Relaxed structures: GaS

A uniaxial stress strained GaS along [1-100]. Positive strain is tensile. The atoms and the rest of the lattice relaxed, so that the only stress is the imposed one.

GaS (R-3m), -1% uniaxial strain along [1-100], relaxed in PBE+D3(BJ) (GPAW):
{"group": "C2/m", "cell": {"a": 6.201, "b": 3.626, "c": 7.981, "beta": 105.04}, "sites": [["Ga", "4i", 0.0519, 0, 0.159], ["S", "4i", 0.235, 0, 0.6981]]}

GaS (R-3m), -2% uniaxial strain along [1-100], relaxed in PBE+D3(BJ) (GPAW):
{"group": "C2/m", "cell": {"a": 6.139, "b": 3.638, "c": 7.989, "beta": 104.89}, "sites": [["Ga", "4i", 0.0506, 0, 0.1587], ["S", "4i", 0.2376, 0, 0.6978]]}

GaS (R-3m), -3% uniaxial strain along [1-100], relaxed in PBE+D3(BJ) (GPAW) (doubtful):
{"group": "C2/m", "cell": {"a": 6.076, "b": 3.65, "c": 7.995, "beta": 104.72}, "sites": [["Ga", "4i", 0.0493, 0, 0.1584], ["S", "4i", 0.2404, 0, 0.6975]]}

GaS (R-3m), -3% uniaxial strain along [1-100], other dimensions held, relaxed in PBE+D3(BJ) (GPAW):
{"group": "C2/m", "cell": {"a": 6.076, "b": 3.616, "c": 7.955, "beta": 104.75}, "sites": [["Ga", "4i", 0.0503, 0, 0.159], ["S", "4i", 0.2379, 0, 0.6953]]}
